Crystal record: Ru4IrCu4Al3 (Cm)

The starting structure is that of Al2Cu (I4/mcm), with 1/2 of the Al replaced by Ru and 1/8 of the Al replaced by Ir in one ordered arrangement.

The DFT code relaxed the cell in PBE, with the DFT code's soft PAW datasets, plane waves to 420 eV, Gaussian smearing of 0.1 eV. That geometry also served for r2SCAN.

Computing times, on virtual CPUs of a shared Intel Xeon (Granite Rapids) server
Method | k-points | One run
PBE | 9×9×4 | 2.4 min on 16 CPUs
r2SCAN | 9×9×4 | 4.2 min on 6 CPUs
One run is the wall time to compute the 12-atom cell from scratch, at fixed geometry with those k-points, plus any analysis of its bands, orbitals and charges, which differs between methods.

A machine-learned potential finds that this structure, once disturbed, distorts and gains at least 104 meV per atom. The density of states is a broadened average over interpolated bands, and can be 20% or more from the value at the Fermi level itself. The spins were started parallel, and another order may lie lower.

The crystal is monoclinic (Cm). Its primitive cell in fractional coordinates:
a, b, c = 4.781, 4.781, 8.435 Å; α, β, γ = 102.33°, 102.33°, 59.7°
Al 0.7575 0.7575 0.894
Al 0.5923 0.5923 0.3019
Al 0.3034 0.3034 0.0714
Cu 0.7981 0.2983 0.0319
Cu 0.2983 0.7981 0.0319
Cu 0.2203 0.7228 0.4955
Cu 0.7228 0.2203 0.4955
Ru 0.1026 0.1026 0.768
Ru 0.3987 0.3987 0.7525
Ru 0.1945 0.1945 0.3434
Ru 0.86 0.86 0.2064
Ir 0.7518 0.7518 0.6075

Formation energy (eV/atom): PBE gives −0.016
Spin moment per atom (μB): PBE gives 0.04, r2SCAN gives 0.23
Volume per atom (Å³): PBE gives 13.45
Density of states within 0.4 eV of E_F (states/eV per atom): PBE gives 0.86, r2SCAN gives 0.69

It has no band gap in PBE, and the states at the Fermi level are mainly Ru d. The machine-learned potential SevenNet-0 has no result, as it relaxes the crystal to another structure.